Relaxed structures: Au2Cu4Sn3Bi3

One point defect at a time was put into Au2Cu4Sn3Bi3: Cu vacancy (site 1 of 4); B interstitial. The perfect cell has 36 atoms. Its lattice was held, and the atoms relaxed.

Au2Cu4Sn3Bi3 (P3m1), relaxed in r2SCAN:
{"group": "P3m1", "cell": {"a": 4.341, "c": 15.766}, "sites": [["Au", "1a", 0, 0, 0.3354], ["Au", "1a", 0, 0, 0.831], ["Bi", "1b", "1/3", "2/3", 0.0786], ["Bi", "1b", "1/3", "2/3", 0.4324], ["Bi", "1c", "2/3", "1/3", 0.2409], ["Cu", "1a", 0, 0, 0.1598], ["Cu", "1a", 0, 0, 0.511], ["Cu", "1a", 0, 0, 0.6653], ["Cu", "1a", 0, 0, 0.9974], ["Sn", "1b", "1/3", "2/3", 0.7412], ["Sn", "1c", "2/3", "1/3", 0.5886], ["Sn", "1c", "2/3", "1/3", 0.9183]]}

Au2Cu4Sn3Bi3 (P3m1), relaxed in PBEsol:
{"group": "P3m1", "cell": {"a": 4.32, "c": 15.601}, "sites": [["Au", "1a", 0, 0, 0.3353], ["Au", "1a", 0, 0, 0.8312], ["Bi", "1b", "1/3", "2/3", 0.0789], ["Bi", "1b", "1/3", "2/3", 0.4316], ["Bi", "1c", "2/3", "1/3", 0.2411], ["Cu", "1a", 0, 0, 0.1602], ["Cu", "1a", 0, 0, 0.5103], ["Cu", "1a", 0, 0, 0.665], ["Cu", "1a", 0, 0, 0.998], ["Sn", "1b", "1/3", "2/3", 0.7414], ["Sn", "1c", "2/3", "1/3", 0.5882], ["Sn", "1c", "2/3", "1/3", 0.9189]]}

Au2Cu4Sn3Bi3 (P3m1), relaxed in r2SCAN+SOC:
{"group": "P3m1", "cell": {"a": 4.338, "c": 15.785}, "sites": [["Au", "1a", 0, 0, 0.3357], ["Au", "1a", 0, 0, 0.8309], ["Bi", "1b", "1/3", "2/3", 0.2419], ["Bi", "1c", "2/3", "1/3", 0.0779], ["Bi", "1c", "2/3", "1/3", 0.4317], ["Cu", "1a", 0, 0, 0.1593], ["Cu", "1a", 0, 0, 0.5116], ["Cu", "1a", 0, 0, 0.6656], ["Cu", "1a", 0, 0, 0.9968], ["Sn", "1b", "1/3", "2/3", 0.5901], ["Sn", "1b", "1/3", "2/3", 0.9166], ["Sn", "1c", "2/3", "1/3", 0.7417]]}

A neutral Cu vacancy (site 1 of 4) in Au2Cu4Sn3Bi3 (P3m1), 36-atom cell, relaxed in r2SCAN:
{"group": "P31m", "cell": {"a": 7.52, "c": 15.766}, "sites": [["Au", "1a", 0, 0, 0.1654], ["Au", "1a", 0, 0, 0.6643], ["Au", "2b", "1/3", "2/3", 0.1686], ["Au", "2b", "1/3", "2/3", 0.6648], ["Bi", "3c", 0, 0.3357, 0.7617], ["Bi", "3c", 0, 0.6663, 0.5672], ["Bi", "3c", 0, 0.6775, 0.9229], ["Cu", "1a", 0, 0, 0.3342], ["Cu", "1a", 0, 0, 0.4887], ["Cu", "1a", 0, 0, 0.8382], ["Cu", "2b", "1/3", "2/3", 0.0025], ["Cu", "2b", "1/3", "2/3", 0.3344], ["Cu", "2b", "1/3", "2/3", 0.489], ["Cu", "2b", "1/3", "2/3", 0.8424], ["Sn", "3c", 0, 0.3268, 0.082], ["Sn", "3c", 0, 0.3335, 0.4104], ["Sn", "3c", 0, 0.6678, 0.2571]]}

A neutral Cu vacancy (site 1 of 4) in Au2Cu4Sn3Bi3 (P3m1), 36-atom cell, relaxed in PBEsol:
{"group": "P31m", "cell": {"a": 7.482, "c": 15.601}, "sites": [["Au", "1a", 0, 0, 0.165], ["Au", "1a", 0, 0, 0.6645], ["Au", "2b", "1/3", "2/3", 0.1683], ["Au", "2b", "1/3", "2/3", 0.6651], ["Bi", "3c", 0, 0.3354, 0.7612], ["Bi", "3c", 0, 0.6664, 0.5683], ["Bi", "3c", 0, 0.6785, 0.9233], ["Cu", "1a", 0, 0, 0.3343], ["Cu", "1a", 0, 0, 0.4894], ["Cu", "1a", 0, 0, 0.8382], ["Cu", "2b", "1/3", "2/3", 0.0018], ["Cu", "2b", "1/3", "2/3", 0.3346], ["Cu", "2b", "1/3", "2/3", 0.4897], ["Cu", "2b", "1/3", "2/3", 0.8418], ["Sn", "3c", 0, 0.3267, 0.0806], ["Sn", "3c", 0, 0.3334, 0.4108], ["Sn", "3c", 0, 0.6678, 0.257]]}

A neutral Cu vacancy (site 1 of 4) in Au2Cu4Sn3Bi3 (P3m1), 36-atom cell, relaxed in r2SCAN+SOC:
{"group": "P31m", "cell": {"a": 7.513, "c": 15.785}, "sites": [["Au", "1a", 0, 0, 0.1661], ["Au", "1a", 0, 0, 0.6642], ["Au", "2b", "1/3", "2/3", 0.1687], ["Au", "2b", "1/3", "2/3", 0.6645], ["Bi", "3c", 0, 0.336, 0.7605], ["Bi", "3c", 0, 0.6663, 0.5679], ["Bi", "3c", 0, 0.6784, 0.9242], ["Cu", "1a", 0, 0, 0.3341], ["Cu", "1a", 0, 0, 0.4883], ["Cu", "1a", 0, 0, 0.8378], ["Cu", "2b", "1/3", "2/3", 0.0031], ["Cu", "2b", "1/3", "2/3", 0.334], ["Cu", "2b", "1/3", "2/3", 0.4883], ["Cu", "2b", "1/3", "2/3", 0.8429], ["Sn", "3c", 0, 0.3268, 0.0834], ["Sn", "3c", 0, 0.3334, 0.4091], ["Sn", "3c", 0, 0.6677, 0.2564]]}

A neutral B interstitial in Au2Cu4Sn3Bi3 (P3m1), 36-atom cell, relaxed in r2SCAN:
37
Lattice="0 7.5195 0 -6.5121 -3.7598 0 0 0 15.7662" pbc="T T T"
Cu -4.42 -0.025 0.096
Cu -2.218 3.732 0.092
Cu -0.061 7.464 0.096
Sn -2.245 -1.274 1.312
Sn -4.405 2.47 1.315
Sn -0.055 2.453 1.312
Au -4.372 -0.056 2.711
Au -0.064 0.002 2.711
Au -2.266 3.705 2.683
Sn -0.059 4.979 3.839
Sn -4.414 -2.536 4.12
Sn -2.233 1.205 4.12
Cu -4.523 0.029 5.333
Cu -2.18 3.754 5.268
Cu -0.066 7.348 5.333
Sn -2.397 -1.17 6.527
Sn -0.041 2.269 6.527
Sn -4.251 2.559 6.535
Cu -0.165 4.918 6.498
B -2.09 3.806 7.28
Cu -4.473 0.059 7.794
Cu -0.015 7.376 7.794
Bi -2.19 1.445 8.922
Bi -4.185 4.9 8.922
Bi -0.17 4.915 9.229
Au -4.354 -0.047 10.464
Au -0.047 0.012 10.464
Au -2.268 3.703 10.734
Bi -2.242 -1.224 12.034
Bi -4.456 2.44 12.039
Bi -0.01 2.43 12.034
Cu -4.4 -0.039 13.298
Cu -0.063 -0.031 13.298
Cu -2.231 3.725 13.365
Bi -4.416 -2.531 14.597
Bi -2.23 1.201 14.597
Bi -0.043 4.988 14.574

A neutral B interstitial in Au2Cu4Sn3Bi3 (P3m1), 36-atom cell, relaxed in PBEsol:
37
Lattice="0 7.4824 0 -6.4799 -3.7412 0 0 0 15.6006" pbc="T T T"
Cu -4.397 -0.028 0.082
Cu -2.209 3.713 0.089
Cu -0.063 7.43 0.082
Sn -2.229 -1.271 1.287
Sn -0.055 2.447 1.287
Sn -4.384 2.457 1.288
Au -4.343 -0.057 2.676
Au -0.061 0.009 2.676
Au -2.26 3.683 2.663
Sn -0.06 4.954 3.79
Sn -4.39 -2.525 4.078
Sn -2.222 1.202 4.078
Cu -2.158 3.742 5.237
Cu -4.511 0.032 5.273
Cu -0.067 7.301 5.273
Cu -0.157 4.898 6.431
Sn -2.387 -1.148 6.47
Sn -0.028 2.248 6.47
Sn -4.223 2.55 6.473
B -2.019 3.823 7.244
Cu -4.467 0.06 7.717
Cu -0.021 7.325 7.717
Bi -2.19 1.426 8.841
Bi -4.18 4.873 8.841
Bi -0.177 4.886 9.139
Au -4.331 -0.056 10.36
Au -0.054 0.018 10.36
Au -2.268 3.679 10.61
Bi -2.223 -1.229 11.907
Bi -4.437 2.427 11.909
Bi -0.016 2.431 11.907
Cu -4.376 -0.042 13.147
Cu -0.064 -0.027 13.147
Cu -2.226 3.703 13.22
Bi -4.395 -2.524 14.435
Bi -2.223 1.197 14.435
Bi -0.05 4.959 14.414

A neutral B interstitial in Au2Cu4Sn3Bi3 (P3m1), 36-atom cell, relaxed in r2SCAN+SOC:
37
Lattice="0 7.5129 0 -6.5063 -3.7564 0 0 0 15.7851" pbc="T T T"
Cu -4.426 -0.037 0.098
Cu -2.233 3.719 0.097
Cu -0.076 7.455 0.098
Sn -2.232 -1.272 1.325
Sn -4.392 2.473 1.333
Sn -0.049 2.459 1.325
Au -4.346 -0.053 2.709
Au -0.05 0.02 2.709
Au -2.252 3.709 2.678
Sn -0.024 4.995 3.795
Sn -4.384 -2.527 4.117
Sn -2.212 1.223 4.117
Cu -2.099 3.797 5.231
Cu -4.415 0.02 5.333
Cu -0.022 7.436 5.333
Cu -6.409 1.308 6.385
Sn -2.329 -1.195 6.576
Sn -0.03 2.337 6.576
Sn -4.096 2.644 6.616
B -1.816 3.96 7.197
Cu -4.491 0.025 7.784
Cu -0.055 7.368 7.784
Bi -2.302 1.313 9.052
Bi -0.298 4.836 9.144
Bi -4.352 4.863 9.052
Au -4.444 -0.081 10.478
Au -0.123 -0.052 10.478
Au -2.337 3.659 10.762
Bi -2.27 -1.248 12.04
Bi -4.522 2.398 12.043
Bi -0.047 2.414 12.04
Cu -4.436 -0.068 13.325
Cu -0.109 -0.051 13.325
Cu -2.274 3.696 13.389
Bi -4.448 -2.555 14.621
Bi -2.268 1.182 14.621
Bi -0.086 4.959 14.604
